Relaxed structures: Mg4IrCu3

One point defect at a time was put into Mg4IrCu3: Mg vacancy; Cu vacancy (site 3 of 3); Ir vacancy. The perfect cell has 32 atoms. Its lattice was held, and the atoms relaxed.

A neutral Mg vacancy in Mg4IrCu3 (P4/mmm), 32-atom cell, relaxed in r2SCAN (VASP):
{"group": "Imm2", "cell": {"a": 8.821, "b": 8.821, "c": 12.332}, "sites": [["Cu", "4c", 0.2426, 0.5, 0.5019], ["Cu", "4c", 0.2488, 0, 0.4832], ["Cu", "4d", 0, 0.1311, 0.3292], ["Cu", "4d", 0, 0.2388, 0.74], ["Cu", "4d", 0, 0.2519, 0.9892], ["Cu", "4d", 0, 0.2696, 0.5011], ["Ir", "4c", 0.2312, 0, 0.7375], ["Ir", "4c", 0.2471, 0, 0.254], ["Mg", "2a", 0, 0, 0.1266], ["Mg", "2a", 0, 0, 0.6004], ["Mg", "2a", 0, 0, 0.8753], ["Mg", "2b", 0, 0.5, 0.1232], ["Mg", "2b", 0, 0.5, 0.3519], ["Mg", "2b", 0, 0.5, 0.6318], ["Mg", "2b", 0, 0.5, 0.8668], ["Mg", "8e", 0.2385, 0.2482, 0.1264], ["Mg", "8e", 0.2471, 0.2396, 0.8682]]}

A neutral Mg vacancy in Mg4IrCu3 (P4/mmm), 32-atom cell, relaxed in PBEsol (VASP):
{"group": "Imm2", "cell": {"a": 8.835, "b": 8.835, "c": 12.251}, "sites": [["Cu", "4c", 0.2384, 0.5, 0.5036], ["Cu", "4c", 0.2465, 0.5, 0.983], ["Cu", "4d", 0, 0.1311, 0.3317], ["Cu", "4d", 0, 0.2322, 0.738], ["Cu", "4d", 0, 0.2541, 0.9892], ["Cu", "4d", 0, 0.2766, 0.5018], ["Ir", "4c", 0.227, 0, 0.7349], ["Ir", "4c", 0.2449, 0, 0.256], ["Mg", "2a", 0, 0, 0.127], ["Mg", "2a", 0, 0, 0.5913], ["Mg", "2a", 0, 0, 0.8779], ["Mg", "2b", 0, 0.5, 0.1232], ["Mg", "2b", 0, 0.5, 0.3501], ["Mg", "2b", 0, 0.5, 0.6359], ["Mg", "2b", 0, 0.5, 0.8658], ["Mg", "8e", 0.2371, 0.2473, 0.1266], ["Mg", "8e", 0.2474, 0.2381, 0.8682]]}

A neutral Cu vacancy (site 3 of 3) in Mg4IrCu3 (P4/mmm), 32-atom cell, relaxed in r2SCAN (VASP):
{"group": "I4/mmm", "cell": {"a": 8.821, "c": 12.332}, "sites": [["Cu", "2a", 0, 0, 0], ["Cu", "4c", 0, 0.5, 0], ["Cu", "4d", 0, 0.5, 0.25], ["Cu", "4e", 0, 0, 0.2452], ["Cu", "8h", 0.2442, 0.2442, 0], ["Ir", "8f", 0.25, 0.25, 0.25], ["Mg", "16n", 0, 0.2484, 0.3743], ["Mg", "16n", 0, 0.2509, 0.1276]]}

A neutral Cu vacancy (site 3 of 3) in Mg4IrCu3 (P4/mmm), 32-atom cell, relaxed in PBEsol (VASP):
{"group": "I4/mmm", "cell": {"a": 8.835, "c": 12.251}, "sites": [["Cu", "2a", 0, 0, 0], ["Cu", "4c", 0, 0.5, 0], ["Cu", "4d", 0, 0.5, 0.25], ["Cu", "4e", 0, 0, 0.244], ["Cu", "8h", 0.2444, 0.2444, 0], ["Ir", "8f", 0.25, 0.25, 0.25], ["Mg", "16n", 0, 0.2474, 0.3746], ["Mg", "16n", 0, 0.2513, 0.1273]]}

A neutral Ir vacancy in Mg4IrCu3 (P4/mmm), 32-atom cell, relaxed in r2SCAN (VASP):
{"group": "I4/mmm", "cell": {"a": 8.821, "c": 12.332}, "sites": [["Cu", "4d", 0, 0.5, 0.25], ["Cu", "4e", 0, 0, 0.2594], ["Cu", "8f", 0.25, 0.25, 0.25], ["Cu", "8h", 0.2431, 0.2431, 0.5], ["Ir", "2b", 0, 0, 0.5], ["Ir", "4c", 0, 0.5, 0], ["Mg", "16n", 0, 0.2477, 0.1231], ["Mg", "16n", 0, 0.2517, 0.3764]]}

A neutral Ir vacancy in Mg4IrCu3 (P4/mmm), 32-atom cell, relaxed in PBEsol (VASP):
{"group": "I4/mmm", "cell": {"a": 8.835, "c": 12.251}, "sites": [["Cu", "4d", 0, 0.5, 0.25], ["Cu", "4e", 0, 0, 0.2608], ["Cu", "8f", 0.25, 0.25, 0.25], ["Cu", "8h", 0.2427, 0.2427, 0.5], ["Ir", "2b", 0, 0, 0.5], ["Ir", "4c", 0, 0.5, 0], ["Mg", "16n", 0, 0.2466, 0.1228], ["Mg", "16n", 0, 0.2521, 0.3761]]}
